Relaxed structures from a DFT study of Hf on C's site in SiC (F-43m)

They can include metastable forms and reference structures, such as a clean host or a free molecule. Learned potentials proposed many of the starting structures, and made any amorphous part.

A periodic cell (C35HfSi36, charge -1, net moment 1 μB), relaxed in HSE06:
72
Lattice="0 -4.3567 8.7134 8.7134 0 4.3567 -4.3567 8.7134 0" pbc="T T T"
C -1.071 3.262 1.082
Si 0.122 2.049 2.053
Si -2.159 4.335 2.185
Si 2.172 4.377 2.198
Si -0.013 6.53 2.205
Si 2.376 -0.151 2.615
C 1.104 3.255 3.242
C -1.061 1.093 3.269
C -1.091 5.423 3.284
C 3.248 5.449 3.287
C 1.089 7.622 3.281
C 1.052 -1.175 3.387
C 3.38 1.149 3.409
Si 3.881 8.49 4.125
Si -2.153 2.184 4.349
Si 0 4.324 4.346
Si -0.021 0.02 4.38
Si 4.425 0.011 4.426
Si 2.184 2.228 4.37
Si 6.524 2.215 4.367
Si 4.337 4.369 4.374
Si -2.171 6.481 4.412
Si 2.127 6.481 4.377
C 3.271 -1.078 5.445
C 1.083 1.139 5.424
C 5.491 1.104 5.491
C -1.095 3.271 5.453
C 3.264 3.291 5.476
C -3.3 5.43 5.476
C 1.049 5.416 5.454
C 5.432 5.434 5.477
C 3.161 7.525 5.508
Si -0.026 -2.159 6.527
Si 4.35 -2.164 6.538
Si 2.18 0.064 6.481
Si -0.016 2.193 6.537
Si 4.364 2.196 6.544
Si -2.2 4.359 6.499
Si 6.552 0.014 6.577
Si 2.16 4.371 6.551
Si 4.347 6.521 6.563
C 1.043 -0.974 7.53
C 5.44 -1.076 7.631
C -1.106 1.116 7.63
C 3.263 1.111 7.617
C -3.318 3.234 7.613
C 1.059 3.276 7.633
C 5.451 3.274 7.636
C 3.247 5.447 7.645
C -1.108 5.489 7.603
Si 2.363 -1.753 8.551
Si 6.52 -2.159 8.72
Si -0.025 0.026 8.724
Si 4.405 0.076 8.712
Si -2.205 2.132 8.742
Si 2.159 2.181 8.713
Si -0.002 4.385 8.72
Si 4.339 4.354 8.716
Hf 1.67 -3.905 9.179
C 5.397 -3.24 9.781
C 7.597 -1.067 9.813
C 3.364 -0.944 9.845
C 1.08 1.095 9.811
C 5.462 1.142 9.803
C 3.238 3.271 9.787
C -1.088 3.254 9.853
Si 2.11 4.362 10.835
Si 4.349 -2.149 10.9
Si 6.515 0.03 10.898
Si 4.319 2.182 10.886
C 7.488 -3.212 11.876
C 5.434 -1.057 11.995

A periodic cell (C35HfSi36, charge +2, net moment 2 μB), relaxed in HSE06:
72
Lattice="0 -4.3567 8.7134 8.7134 0 4.3567 -4.3567 8.7134 0" pbc="T T T"
Si 0.049 0.107 0.064
C -1.21 3.372 1.04
Hf 1.77 1.62 1.758
Si -2.249 4.424 2.179
Si 0.081 6.478 2.179
Si -0.436 2.33 2.305
Si 2.543 -0.538 2.549
C 1.064 3.249 3.225
C 1.042 -1.155 3.348
C 3.317 1.051 3.304
C 3.266 5.444 3.261
C -1.095 5.457 3.265
C 1.116 7.617 3.267
C -1.204 1.062 3.355
Si 6.505 2.188 4.336
Si 4.347 4.368 4.35
Si -0.027 0.013 4.379
Si 4.415 -0.027 4.398
Si 2.176 2.189 4.412
Si -0.015 4.35 4.352
Si -2.185 6.474 4.443
Si 2.212 6.546 4.355
C 1.073 1.117 5.418
C -1.101 3.26 5.434
C 3.276 3.272 5.436
C 1.125 5.43 5.395
C 5.405 5.486 5.44
C 3.275 -1.096 5.456
C 5.458 1.099 5.459
C -3.287 5.416 5.483
C 3.274 7.658 5.456
Si -0.039 -2.171 6.512
Si 6.517 -0.014 6.543
Si 2.183 0.059 6.483
Si -0.016 2.189 6.532
Si 4.364 2.187 6.537
Si -2.184 4.323 6.536
Si 2.181 4.356 6.526
Si 0.061 6.518 6.484
Si 4.319 6.543 6.53
C 1.038 -0.997 7.505
C -0.998 5.397 7.521
C 5.436 -1.104 7.616
C -1.109 1.097 7.605
C 3.269 1.097 7.61
C 1.095 3.259 7.607
C 5.432 3.284 7.627
C 3.256 5.442 7.619
C -3.272 3.289 7.651
Si 2.327 -2.019 8.274
Si 6.535 -2.178 8.695
Si -0.022 0.022 8.684
Si 4.355 -0.001 8.686
Si -2.199 2.175 8.698
Si 2.191 2.188 8.697
Si 0.038 4.351 8.696
Si 4.337 4.358 8.717
Si 6.462 2.184 8.765
C 5.468 -3.283 9.792
C 3.256 -1.129 9.76
C 7.595 -1.085 9.789
C 1.111 1.062 9.768
C 5.391 1.084 9.831
C -1.013 3.196 9.763
C 3.263 3.267 9.806
Si 4.439 -2.195 10.871
Si 2.187 0.042 10.868
Si 6.516 0.007 10.881
Si 4.346 2.199 10.911
Si 2.206 4.358 10.903
C 7.622 -3.237 11.992
C 5.421 -1.079 11.971

A periodic cell (C35HfSi36, charge +3, net moment 3 μB), relaxed in HSE06:
72
Lattice="0 -4.3567 8.7134 8.7134 0 4.3567 -4.3567 8.7134 0" pbc="T T T"
Si 0.051 0.066 0.063
C -1.184 3.355 1.048
Hf 1.72 1.683 1.703
Si -2.25 4.431 2.184
Si 0.076 6.485 2.187
Si -0.465 2.432 2.415
Si 2.464 -0.497 2.471
C 1.071 3.266 3.24
C -1.179 1.061 3.34
C 3.271 1.058 3.265
C 3.271 5.448 3.269
C -1.092 5.457 3.272
C 1.11 7.622 3.27
C 1.043 -1.17 3.351
Si 6.515 2.176 4.339
Si -0.019 0 4.385
Si 4.398 -0.021 4.382
Si 2.174 2.19 4.417
Si -0.018 4.373 4.378
Si 4.351 4.363 4.352
Si -2.184 6.476 4.441
Si 2.208 6.55 4.36
C 1.07 1.115 5.424
C 5.449 1.097 5.449
C -1.096 3.265 5.444
C 3.275 3.27 5.437
C 1.128 5.433 5.41
C 5.409 5.479 5.438
C 3.273 -1.091 5.457
C -3.28 5.417 5.484
C 3.27 7.645 5.462
Si -0.031 -2.185 6.521
Si 6.519 -0.01 6.531
Si 2.186 0.072 6.482
Si -0.014 2.188 6.541
Si 4.366 2.188 6.535
Si -2.19 4.327 6.542
Si 2.183 4.351 6.534
Si 0.076 6.53 6.482
Si 4.317 6.53 6.535
C 1.048 -1.013 7.535
C -1.01 5.401 7.549
C 5.445 -1.096 7.621
C -1.101 1.088 7.61
C 3.272 1.1 7.615
C -3.262 3.276 7.647
C 1.096 3.258 7.613
C 5.44 3.28 7.629
C 3.259 5.435 7.624
Si 2.446 -1.91 8.232
Si 6.543 -2.182 8.702
Si -0.012 0.032 8.697
Si 4.381 0.026 8.687
Si -2.192 2.164 8.696
Si 2.195 2.193 8.705
Si 0.045 4.345 8.709
Si 4.342 4.356 8.723
Si 6.467 2.189 8.778
C 5.471 -3.283 9.796
C 3.267 -1.107 9.771
C 7.607 -1.092 9.798
C 1.112 1.072 9.778
C 5.409 1.084 9.836
C -1.011 3.184 9.765
C 3.269 3.266 9.811
Si 4.446 -2.193 10.873
Si 6.527 -0.002 10.887
Si 2.192 0.07 10.877
Si 4.353 2.198 10.912
Si 2.209 4.357 10.906
C 7.63 -3.25 11.999
C 5.429 -1.084 11.977

A periodic cell (C35HfSi36, charge +4), relaxed in DD-RSH-CAM:
72
Lattice="0 -4.3567 8.7134 8.7134 0 4.3567 -4.3567 8.7134 0" pbc="T T T"
C -1.142 3.289 1.058
Si -0.181 2.202 2.186
Si -2.227 4.362 2.182
Si 0.051 6.481 2.199
Si 2.572 -0.572 2.769
C 3.269 1.087 3.24
C 1.079 3.224 3.187
C -1.144 1.079 3.281
C -1.115 5.432 3.269
C 3.242 5.434 3.262
C 1.095 7.616 3.272
C 1.002 -1.187 3.369
Si 8.515 -0.027 4.335
Si 2.15 2.201 4.335
Si -0.036 4.327 4.343
Si -0.05 0.011 4.372
Si 4.413 -0.007 4.391
Si 6.484 2.199 4.352
Si 4.325 4.363 4.359
Si 2.159 6.506 4.352
Si -2.224 6.419 4.458
C 3.239 -1.094 5.441
C 1.04 1.144 5.384
C 3.244 3.258 5.425
C 1.081 5.408 5.414
C 5.431 1.103 5.458
C -1.123 3.278 5.457
C -3.322 5.399 5.505
C 5.413 5.451 5.454
C 3.214 7.607 5.481
Si 2.135 0.114 6.431
Si -0.056 -2.173 6.517
Si 6.496 0.001 6.548
Si -0.04 2.192 6.531
Si 4.337 2.194 6.529
Si 2.168 4.34 6.525
Si 0.051 6.53 6.494
Si 4.317 6.504 6.542
Si -2.217 4.341 6.553
C 1 -0.987 7.515
C 5.431 -1.093 7.625
C -1.127 1.118 7.63
C 3.245 1.091 7.611
C 1.075 3.248 7.609
C 5.416 3.27 7.625
C -1.087 5.441 7.643
C 3.237 5.429 7.625
C -3.293 3.322 7.713
Si 2.558 -1.618 8.127
Si 6.534 -2.171 8.7
Si -0.045 0.03 8.706
Si 4.399 0.056 8.699
Si -2.219 2.167 8.742
Si 2.167 2.175 8.71
Si 6.492 2.202 8.727
Si 0.087 4.341 8.707
Si 4.319 4.339 8.715
Hf 2.164 -3.283 9.8
C 5.457 -3.267 9.797
C 3.262 -1.113 9.772
C 7.58 -1.077 9.804
C 1.08 1.072 9.781
C 5.422 1.119 9.831
C -1.082 3.281 9.829
C 3.243 3.26 9.809
Si 4.44 -2.164 10.886
Si 2.156 0.006 10.869
Si 6.511 0.021 10.898
Si 4.313 2.188 10.906
Si 2.167 4.346 10.885
C 7.565 -3.235 11.977
C 5.414 -1.064 11.984

A periodic cell (C35HfSi36, charge +3, net moment 1 μB), relaxed in DD-RSH-CAM:
72
Lattice="0 -4.3567 8.7134 8.7134 0 4.3567 -4.3567 8.7134 0" pbc="T T T"
Si 0.045 0.111 0.055
C -1.209 3.365 1.046
Hf 1.84 1.819 1.851
Si -2.244 4.422 2.188
Si 0.077 6.482 2.191
Si -0.462 2.25 2.25
Si 2.429 -0.49 2.433
C 1.064 3.259 3.247
C 3.299 1.053 3.288
C -1.089 5.455 3.27
C 3.282 5.466 3.278
C 1.115 7.623 3.27
C 1.047 -1.173 3.356
C -1.218 1.054 3.363
Si 6.503 2.188 4.338
Si -0.026 0.007 4.381
Si 4.408 -0.031 4.394
Si -0.019 4.367 4.368
Si 4.356 4.372 4.36
Si -2.175 6.475 4.438
Si 2.217 6.564 4.363
Si 2.183 2.199 4.471
C 1.071 1.111 5.43
C -1.091 3.257 5.435
C 1.138 5.439 5.398
C 5.412 5.484 5.446
C 3.277 -1.093 5.451
C 5.449 1.099 5.453
C 3.288 3.282 5.456
C -3.281 5.417 5.479
C 3.292 7.677 5.468
Si -0.037 -2.17 6.501
Si 6.504 -0.017 6.545
Si 2.19 0.054 6.487
Si -0.012 2.189 6.542
Si 4.369 2.188 6.547
Si -2.176 4.321 6.525
Si 2.183 4.364 6.535
Si 0.063 6.524 6.48
Si 4.321 6.535 6.536
C 1.043 -1.005 7.503
C -0.987 5.393 7.509
C 5.433 -1.104 7.622
C -1.101 1.092 7.61
C 3.269 1.097 7.614
C 1.1 3.261 7.611
C 5.439 3.282 7.633
C 3.258 5.443 7.624
C -3.255 3.306 7.669
Si 2.267 -2.104 8.254
Si 6.54 -2.176 8.694
Si -0.016 0.018 8.69
Si 4.364 0.014 8.683
Si -2.189 2.164 8.701
Si 2.197 2.194 8.701
Si 0.043 4.348 8.699
Si 4.343 4.359 8.718
Si 6.464 2.187 8.771
C 5.48 -3.286 9.792
C 3.266 -1.124 9.761
C 7.596 -1.084 9.79
C 1.11 1.072 9.771
C 5.392 1.088 9.842
C -1.003 3.179 9.768
C 3.271 3.271 9.811
Si 4.487 -2.186 10.876
Si 6.524 0.012 10.883
Si 2.2 0.104 10.881
Si 4.357 2.214 10.918
Si 2.213 4.356 10.906
C 7.631 -3.23 11.997
C 5.434 -1.07 11.979

A periodic cell (C35HfSi36, charge +2), relaxed in DD-RSH-CAM:
72
Lattice="0 -4.3567 8.7134 8.7134 0 4.3567 -4.3567 8.7134 0" pbc="T T T"
Si 0.106 0.123 0.116
C -1.221 3.372 1.043
Hf 1.838 1.84 1.846
Si -0.459 2.247 2.231
Si -2.245 4.421 2.189
Si 0.065 6.481 2.192
Si 2.253 -0.454 2.258
C 3.277 1.052 3.268
C 1.067 3.283 3.253
C -1.09 5.445 3.272
C 3.286 5.475 3.283
C 1.115 7.618 3.269
C 1.044 -1.216 3.371
C -1.22 1.054 3.356
Si 6.505 2.181 4.335
Si -0.023 -0.009 4.363
Si 4.376 -0.035 4.361
Si -0.018 4.365 4.366
Si 4.355 4.37 4.359
Si -2.178 6.473 4.425
Si 2.22 6.57 4.368
Si 2.185 2.196 4.451
C 3.273 -1.099 5.445
C 1.071 1.108 5.415
C 5.436 1.089 5.438
C -1.091 3.253 5.437
C 1.136 5.44 5.401
C 5.407 5.481 5.447
C 3.284 3.28 5.453
C -3.275 5.406 5.483
C 3.293 7.673 5.473
Si -0.034 -2.18 6.502
Si 6.5 -0.018 6.537
Si 2.189 0.052 6.476
Si -0.011 2.179 6.534
Si 4.368 2.183 6.539
Si -2.174 4.315 6.531
Si 2.176 4.357 6.534
Si 0.058 6.525 6.479
Si 4.309 6.523 6.547
C 1.045 -0.998 7.488
C -0.988 5.394 7.511
C 5.432 -1.105 7.62
C -1.097 1.076 7.599
C 3.268 1.096 7.609
C 1.096 3.254 7.61
C 5.436 3.277 7.631
C 3.248 5.427 7.628
C -3.247 3.299 7.676
Si 2.244 -2.113 8.258
Si 6.532 -2.185 8.695
Si -0.01 0.013 8.69
Si 4.361 0.011 8.684
Si -2.178 2.149 8.694
Si 2.194 2.187 8.703
Si 0.03 4.332 8.707
Si 4.344 4.352 8.723
Si 6.467 2.183 8.768
C 5.477 -3.294 9.798
C 3.276 -1.105 9.764
C 7.595 -1.094 9.785
C 1.115 1.066 9.775
C 5.394 1.089 9.841
C -0.987 3.136 9.768
C 3.272 3.265 9.815
Si 4.472 -2.192 10.878
Si 6.524 0.002 10.876
Si 2.207 0.108 10.887
Si 4.365 2.217 10.928
Si 2.22 4.353 10.919
C 7.652 -3.241 12.015
C 5.434 -1.075 11.976

A periodic cell (C35HfSi36, charge +1, net moment 1 μB), relaxed in DD-RSH-CAM:
72
Lattice="0 -4.3567 8.7134 8.7134 0 4.3567 -4.3567 8.7134 0" pbc="T T T"
Si 0.102 0.122 0.117
C -1.216 3.377 1.038
Hf 1.761 1.744 1.757
Si -2.244 4.427 2.184
Si 0.069 6.482 2.188
Si -0.457 2.346 2.326
Si 2.353 -0.467 2.357
C 3.285 1.042 3.272
C 1.053 3.287 3.251
C -1.094 5.453 3.273
C 3.276 5.454 3.272
C 1.117 7.615 3.271
C 1.037 -1.208 3.379
C -1.212 1.054 3.362
Si 6.509 2.179 4.336
Si -0.022 -0.006 4.369
Si 4.373 -0.032 4.359
Si 2.174 2.189 4.399
Si -0.018 4.361 4.36
Si 4.35 4.365 4.351
Si -2.181 6.48 4.431
Si 2.218 6.558 4.362
C 1.074 1.112 5.408
C 5.443 1.088 5.442
C -1.096 3.258 5.441
C 3.276 3.27 5.434
C 1.131 5.439 5.402
C 5.403 5.483 5.445
C 3.274 -1.099 5.455
C -3.274 5.406 5.49
C 3.282 7.659 5.465
Si -0.03 -2.18 6.517
Si 6.514 -0.014 6.537
Si 2.186 0.058 6.478
Si -0.012 2.18 6.53
Si 4.365 2.184 6.53
Si -2.178 4.318 6.546
Si 2.177 4.35 6.526
Si 0.064 6.524 6.485
Si 4.312 6.533 6.545
C 1.041 -0.991 7.498
C -0.984 5.391 7.52
C 5.441 -1.102 7.619
C -1.103 1.081 7.599
C 3.272 1.101 7.607
C 1.098 3.25 7.607
C 5.435 3.278 7.627
C 3.251 5.426 7.626
C -3.26 3.287 7.667
Si 2.343 -2.012 8.256
Si 6.532 -2.186 8.698
Si -0.013 0.019 8.69
Si 4.361 0.007 8.684
Si -2.183 2.161 8.696
Si 2.194 2.183 8.703
Si 0.033 4.331 8.705
Si 4.345 4.353 8.725
Si 6.468 2.183 8.772
C 5.469 -3.293 9.798
C 3.284 -1.101 9.753
C 7.596 -1.097 9.791
C 1.117 1.06 9.776
C 5.397 1.09 9.838
C -0.98 3.141 9.76
C 3.269 3.264 9.812
Si 4.431 -2.198 10.872
Si 6.518 -0.002 10.879
Si 2.197 0.059 10.877
Si 4.357 2.206 10.924
Si 2.212 4.354 10.916
C 7.64 -3.246 12.007
C 5.423 -1.084 11.972

A periodic cell (C35HfSi36), relaxed in DD-RSH-CAM:
72
Lattice="0 -4.3567 8.7134 8.7134 0 4.3567 -4.3567 8.7134 0" pbc="T T T"
C -1.079 3.264 1.081
Si 0.104 2.075 2.077
Si -2.164 4.336 2.187
Si 2.17 4.372 2.198
Si -0.005 6.526 2.209
Si 2.4 -0.217 2.64
C 1.098 3.265 3.249
C -1.07 1.095 3.272
C -1.092 5.424 3.283
C 3.249 5.45 3.284
C 1.095 7.623 3.278
C 1.037 -1.187 3.39
C 3.37 1.151 3.377
Si 3.906 8.511 4.147
Si -0.003 4.327 4.349
Si -0.024 0.019 4.377
Si 4.421 0.012 4.409
Si -2.16 2.191 4.35
Si 2.178 2.23 4.359
Si 6.521 2.215 4.367
Si 4.337 4.369 4.37
Si -2.177 6.477 4.412
Si 2.128 6.481 4.372
C 3.268 -1.076 5.438
C 1.083 1.14 5.418
C 5.481 1.103 5.49
C -1.096 3.272 5.456
C 3.262 3.288 5.47
C -3.297 5.425 5.482
C 1.048 5.424 5.454
C 5.433 5.438 5.476
C 3.164 7.53 5.506
Si -0.027 -2.16 6.523
Si 4.353 -2.155 6.538
Si 2.175 0.065 6.476
Si -0.014 2.195 6.537
Si 4.361 2.199 6.546
Si -2.205 4.351 6.512
Si 2.16 4.367 6.548
Si 6.546 0.013 6.579
Si 4.341 6.514 6.564
C 1.032 -0.971 7.519
C 5.441 -1.077 7.632
C -1.106 1.117 7.63
C 3.262 1.107 7.619
C -3.314 3.241 7.626
C 1.064 3.272 7.629
C 5.447 3.275 7.635
C 3.244 5.443 7.647
C -1.101 5.485 7.604
Si 2.382 -1.727 8.499
Si 6.521 -2.157 8.717
Si -0.027 0.022 8.721
Si 4.405 0.067 8.714
Si -2.208 2.138 8.739
Si 2.16 2.18 8.713
Si 0.01 4.375 8.712
Si 4.339 4.35 8.717
Hf 1.673 -3.868 9.219
C 5.4 -3.246 9.783
C 7.594 -1.067 9.812
C 3.361 -0.966 9.846
C 1.08 1.091 9.809
C 5.459 1.143 9.806
C -1.081 3.252 9.847
C 3.239 3.268 9.791
Si 2.115 4.358 10.837
Si 4.367 -2.144 10.903
Si 6.515 0.028 10.901
Si 4.325 2.185 10.891
C 7.497 -3.215 11.883
C 5.435 -1.056 11.997

A periodic cell (C35HfSi36, charge -2), relaxed in DD-RSH-CAM:
72
Lattice="0 -4.3567 8.7134 8.7134 0 4.3567 -4.3567 8.7134 0" pbc="T T T"
C -1.087 3.294 1.099
Si 0.059 2.099 2.103
Si -2.17 4.351 2.191
Si 2.164 4.372 2.188
Si -0.057 6.546 2.182
Si 2.29 -0.023 2.492
C -1.08 1.098 3.3
C 1.098 3.265 3.252
C -1.096 5.435 3.289
C 3.249 5.405 3.284
C 1.017 7.627 3.273
C 1.097 -1.148 3.398
C 3.357 1.147 3.411
Si 0.006 4.343 4.35
Si 2.147 6.514 4.343
Si -0.008 0.016 4.387
Si 4.398 0.012 4.429
Si -2.16 2.184 4.363
Si 2.181 2.229 4.378
Si 6.557 2.206 4.378
Si 4.347 4.353 4.378
Si -2.163 6.5 4.42
C 1.087 1.139 5.435
C -1.085 3.273 5.443
C 3.276 -1.08 5.471
C 5.497 1.099 5.483
C 3.265 3.292 5.486
C -3.285 5.43 5.464
C 1.073 5.441 5.458
C 5.431 5.432 5.475
C 3.277 7.598 5.511
Si 0.023 -2.155 6.541
Si 4.34 -2.181 6.55
Si 2.187 0.065 6.497
Si -0.016 2.196 6.538
Si 4.372 2.198 6.544
Si -2.195 4.35 6.499
Si 6.578 0.018 6.563
Si 2.169 4.381 6.56
Si 4.389 6.549 6.569
C -3.255 3.156 7.531
C 5.448 -1.086 7.618
C 1.087 -0.969 7.555
C -1.101 1.097 7.623
C 3.272 1.114 7.613
C 1.049 3.291 7.635
C 5.455 3.272 7.638
C -1.133 5.456 7.62
C 3.262 5.463 7.641
Si 6.529 -2.163 8.726
Si 2.297 -1.869 8.665
Si -0.016 0.023 8.719
Si 4.399 0.056 8.697
Si -2.205 2.129 8.727
Si 2.149 2.189 8.692
Si -0.047 4.39 8.738
Si 4.344 4.363 8.707
Hf 1.28 -3.92 9.147
C 3.238 3.265 9.745
C 5.402 -3.243 9.801
C 7.618 -1.079 9.82
C 3.355 -0.945 9.834
C 1.07 1.111 9.809
C 5.464 1.103 9.788
C -1.14 3.276 9.814
Si 4.301 2.128 10.836
Si 4.339 -2.153 10.906
Si 6.526 0.009 10.901
Si 2.13 4.335 10.86
C 7.603 -3.208 11.941
C 5.447 -1.078 12
Si 3.745 3.798 12.506

A periodic cell (C35HfSi36, charge -1, net moment 1 μB), relaxed in DD-RSH-CAM:
72
Lattice="0 -4.3567 8.7134 8.7134 0 4.3567 -4.3567 8.7134 0" pbc="T T T"
C -1.073 3.263 1.082
Si 0.117 2.054 2.058
Si -2.16 4.336 2.186
Si 2.172 4.377 2.199
Si -0.012 6.53 2.206
Si 2.379 -0.158 2.619
C 1.103 3.256 3.245
C -1.062 1.093 3.27
C -1.091 5.423 3.284
C 3.248 5.449 3.287
C 1.089 7.623 3.282
C 1.049 -1.175 3.387
C 3.378 1.151 3.405
Si 3.88 8.487 4.122
Si -0.001 4.326 4.348
Si -0.022 0.021 4.381
Si 4.423 0.011 4.425
Si -2.155 2.184 4.351
Si 2.184 2.228 4.37
Si 6.523 2.216 4.368
Si 4.337 4.369 4.373
Si -2.171 6.482 4.411
Si 2.129 6.483 4.377
C 3.27 -1.077 5.444
C 1.083 1.138 5.425
C 5.49 1.103 5.491
C -1.095 3.27 5.452
C 3.263 3.29 5.477
C -3.3 5.431 5.475
C 1.05 5.418 5.454
C 5.431 5.434 5.477
C 3.162 7.527 5.51
Si -0.026 -2.159 6.526
Si 4.351 -2.162 6.537
Si 2.18 0.064 6.482
Si -0.016 2.194 6.537
Si 4.363 2.195 6.544
Si -2.2 4.359 6.497
Si 6.552 0.015 6.577
Si 2.161 4.372 6.55
Si 4.346 6.52 6.563
C 1.041 -0.974 7.53
C 5.441 -1.076 7.631
C -1.106 1.115 7.629
C 3.262 1.11 7.619
C -3.317 3.232 7.611
C 1.06 3.275 7.632
C 5.45 3.273 7.636
C 3.247 5.446 7.645
C -1.105 5.487 7.601
Si 2.368 -1.75 8.544
Si 6.521 -2.159 8.72
Si -0.026 0.026 8.725
Si 4.404 0.074 8.712
Si -2.205 2.13 8.742
Si 2.159 2.181 8.714
Si 0.002 4.385 8.719
Si 4.338 4.354 8.716
Hf 1.673 -3.905 9.178
C 5.4 -3.241 9.783
C 7.596 -1.067 9.813
C 3.362 -0.947 9.847
C 1.08 1.095 9.812
C 5.46 1.141 9.803
C 3.238 3.271 9.787
C -1.085 3.253 9.851
Si 2.113 4.361 10.837
Si 4.351 -2.149 10.9
Si 6.514 0.029 10.898
Si 4.317 2.182 10.887
C 7.49 -3.211 11.878
C 5.434 -1.057 11.995

A periodic cell (C35HfSi36, charge +2, net moment 2 μB), relaxed in DD-RSH-CAM:
72
Lattice="0 -4.3567 8.7134 8.7134 0 4.3567 -4.3567 8.7134 0" pbc="T T T"
Si 0.045 0.104 0.061
C -1.21 3.372 1.039
Hf 1.774 1.62 1.758
Si -2.249 4.424 2.178
Si 0.08 6.478 2.18
Si -0.44 2.335 2.31
Si 2.548 -0.543 2.554
C 1.065 3.251 3.226
C 1.04 -1.155 3.348
C 3.32 1.052 3.306
C 3.267 5.444 3.261
C -1.096 5.456 3.265
C 1.117 7.617 3.267
C -1.205 1.061 3.356
Si 6.505 2.187 4.336
Si 4.347 4.367 4.349
Si -0.027 0.013 4.38
Si 4.415 -0.029 4.398
Si 2.176 2.189 4.413
Si -0.016 4.35 4.352
Si -2.185 6.475 4.443
Si 2.211 6.545 4.355
C 1.072 1.117 5.42
C -1.101 3.26 5.435
C 3.276 3.272 5.436
C 1.125 5.43 5.395
C 5.405 5.486 5.44
C 3.274 -1.096 5.458
C 5.458 1.099 5.459
C -3.287 5.416 5.483
C 3.272 7.655 5.456
Si -0.039 -2.171 6.512
Si 6.517 -0.014 6.543
Si 2.183 0.059 6.484
Si -0.017 2.19 6.533
Si 4.364 2.187 6.536
Si -2.185 4.322 6.536
Si 2.18 4.356 6.526
Si 0.061 6.518 6.485
Si 4.319 6.543 6.53
C 1.036 -0.997 7.505
C -0.998 5.395 7.521
C 5.437 -1.104 7.616
C -1.109 1.097 7.606
C 3.269 1.097 7.61
C -3.273 3.287 7.65
C 1.095 3.259 7.607
C 5.432 3.283 7.627
C 3.257 5.442 7.619
Si 2.335 -2.011 8.269
Si 6.536 -2.178 8.695
Si -0.022 0.023 8.685
Si 4.356 0 8.685
Si -2.2 2.175 8.698
Si 2.191 2.188 8.697
Si 0.038 4.351 8.697
Si 4.338 4.357 8.717
Si 6.463 2.184 8.765
C 5.469 -3.283 9.791
C 3.259 -1.126 9.761
C 7.595 -1.085 9.789
C 1.11 1.063 9.768
C 5.391 1.084 9.831
C -1.014 3.196 9.761
C 3.263 3.267 9.805
Si 4.441 -2.195 10.871
Si 2.186 0.044 10.867
Si 6.516 0.007 10.881
Si 4.346 2.198 10.909
Si 2.205 4.358 10.902
C 7.621 -3.238 11.99
C 5.421 -1.079 11.972

A periodic cell (C35HfSi36, charge +3, net moment 3 μB), relaxed in DD-RSH-CAM:
72
Lattice="0 -4.3567 8.7134 8.7134 0 4.3567 -4.3567 8.7134 0" pbc="T T T"
Si 0.048 0.062 0.06
C -1.184 3.355 1.047
Hf 1.721 1.683 1.704
Si -2.25 4.431 2.184
Si 0.075 6.485 2.187
Si -0.467 2.436 2.42
Si 2.469 -0.5 2.476
C 1.072 3.269 3.241
C -1.179 1.059 3.341
C 3.273 1.059 3.266
C 3.272 5.448 3.27
C -1.092 5.457 3.271
C 1.11 7.622 3.27
C 1.041 -1.17 3.351
Si 6.515 2.175 4.339
Si -0.018 0 4.386
Si 4.398 -0.021 4.382
Si 2.173 2.19 4.418
Si -0.018 4.374 4.378
Si 4.351 4.363 4.352
Si -2.184 6.477 4.441
Si 2.207 6.549 4.359
C 1.07 1.115 5.425
C 5.449 1.097 5.45
C -1.096 3.265 5.444
C 3.276 3.271 5.438
C 1.127 5.433 5.409
C 5.409 5.479 5.438
C 3.272 -1.091 5.458
C -3.28 5.416 5.484
C 3.269 7.644 5.462
Si -0.031 -2.186 6.521
Si 6.519 -0.01 6.531
Si 2.186 0.072 6.483
Si -0.015 2.189 6.542
Si 4.367 2.188 6.535
Si -2.19 4.327 6.542
Si 2.183 4.351 6.534
Si 0.075 6.53 6.482
Si 4.316 6.53 6.534
C 1.046 -1.014 7.535
C -1.011 5.399 7.548
C 5.446 -1.097 7.621
C -1.102 1.088 7.61
C 3.272 1.101 7.615
C -3.262 3.274 7.646
C 1.096 3.259 7.613
C 5.441 3.28 7.628
C 3.259 5.435 7.624
Si 2.45 -1.906 8.229
Si 6.543 -2.182 8.701
Si -0.011 0.032 8.697
Si 4.381 0.026 8.686
Si -2.193 2.164 8.695
Si 2.194 2.193 8.704
Si 0.045 4.345 8.709
Si 4.342 4.356 8.722
Si 6.467 2.189 8.778
C 5.471 -3.284 9.795
C 3.269 -1.105 9.772
C 7.607 -1.092 9.797
C 1.112 1.073 9.777
C 5.409 1.083 9.836
C -1.012 3.185 9.763
C 3.269 3.265 9.81
Si 4.448 -2.193 10.873
Si 6.527 -0.002 10.887
Si 2.193 0.071 10.877
Si 4.352 2.197 10.911
Si 2.208 4.356 10.905
C 7.629 -3.25 11.997
C 5.43 -1.084 11.978
